Relaxed structures: YAl2N3

One point defect at a time was put into YAl2N3: N vacancy (3-fold site); N vacancy (5-fold site); Li interstitial. The perfect cell has 36 atoms. Its lattice was held, and the atoms relaxed.

A neutral N vacancy (3-fold site) in YAl2N3 (Cmc21), 36-atom cell, relaxed in PBEsol (Quantum ESPRESSO):
35
Lattice="-5.7474 0 5.1062 2.8737 -5.0612 5.1062 2.8737 5.0612 5.1062" pbc="T T T"
Al 0.938 -1.751 2.622
Al 0.94 1.761 2.609
Y -1.783 -0.022 2.737
Al -0.924 1.758 5.143
Al 1.94 3.276 5.145
Al 1.926 -3.307 5.164
Al -0.963 -1.747 5.17
Y -3.989 0.013 5.305
Y 1.79 -0.035 5.342
N -1.679 -0.005 5.465
N 0.758 -2.008 5.849
N 0.822 1.934 5.825
Al -1.956 -3.282 7.734
Al 0.936 -1.783 7.722
Al 0.955 1.751 7.702
Al -1.925 3.309 7.688
Y -1.778 0.031 7.887
Y 3.993 -0.004 7.884
N -4.093 0.003 8.012
N 1.654 -0.017 7.984
N -3.682 -3.078 8.393
N 2.062 -3.125 8.379
N -0.822 -1.952 8.368
N -0.771 2.006 8.411
N -3.654 3.086 8.379
N 2.067 3.074 8.415
Al -0.932 -1.763 10.255
Al -0.946 1.783 10.276
Y 1.755 0.027 10.419
N -1.613 0.015 10.523
N 4.086 -0.019 10.528
N -2.077 -3.077 10.941
N 0.833 -1.947 10.912
N -2.057 3.107 10.96
N 1.643 0.038 13.046

A neutral N vacancy (5-fold site) in YAl2N3 (Cmc21), 36-atom cell, spin-polarized, relaxed in PBEsol (Quantum ESPRESSO):
35
Lattice="-5.7474 0 5.1062 2.8737 -5.0612 5.1062 2.8737 5.0612 5.1062" pbc="T T T"
Al 0.954 -1.744 2.607
Y -1.784 0 2.633
Al 0.954 1.744 2.607
Al 1.931 -3.306 5.133
Al -0.905 -1.793 5.138
Al -0.905 1.793 5.138
Al 1.931 3.306 5.133
Y -3.929 0 5.316
Y 1.772 0 5.348
N 0.812 -1.978 5.843
N 0.812 1.978 5.843
Al -1.934 -3.292 7.719
Al 0.936 -1.78 7.717
Al 0.936 1.78 7.717
Al -1.934 3.292 7.719
Y 3.969 0 7.884
N -4.057 0 8.014
Y -1.742 0 8.019
N 1.631 0 7.986
N -3.683 -3.094 8.375
N 2.068 -3.131 8.381
N -0.792 -1.986 8.41
N -0.792 1.986 8.41
N -3.683 3.094 8.375
N 2.068 3.131 8.381
Al -0.946 -1.806 10.281
Al -0.946 1.806 10.281
Y 1.709 0 10.403
N -1.636 0 10.52
N 4.035 0 10.497
N -2.08 -3.143 10.939
N -2.08 3.143 10.939
N 0.795 -2.011 10.951
N 0.795 2.011 10.951
N 1.652 0 13.085

A neutral Li interstitial in YAl2N3 (Cmc21), 36-atom cell, relaxed in PBEsol (Quantum ESPRESSO):
37
Lattice="-5.7474 0 5.1062 2.8737 -5.0612 5.1062 2.8737 5.0612 5.1062" pbc="T T T"
Al 0.897 -1.724 2.635
Al 0.855 1.797 2.625
Y -1.843 0.031 2.821
Al 1.871 -3.293 5.193
Al -0.984 -1.773 5.164
Al -0.98 1.783 5.201
Al 1.837 3.386 5.258
Y -4.002 0.047 5.359
Y 1.656 -0.094 5.464
N -1.663 0 5.451
N 0.712 -2.023 5.914
N 0.767 1.972 5.873
Al -1.986 3.358 7.72
Al -1.994 -3.314 7.777
Al 0.877 -1.807 7.788
Y -1.706 -0.132 7.814
Al 0.839 1.781 7.753
Y 3.875 0.027 7.931
N 1.512 -0.005 8.025
N -4.061 0.066 8.065
N -3.745 -3.074 8.423
N 2.03 -3.09 8.446
N 2.009 3.104 8.403
N -0.839 -2.042 8.484
N -0.947 1.946 8.452
N -3.741 3.128 8.45
Li -2.86 1.638 9.157
Al -1.005 -1.738 10.329
Al -0.923 1.783 10.371
Y 1.706 0.019 10.463
N -1.731 0.044 10.595
N 4.013 0.037 10.601
N -2.147 -3.065 10.985
N 0.749 -1.95 10.979
N 0.777 1.997 11.013
N -2.123 3.125 10.955
N 1.599 0.008 13.153
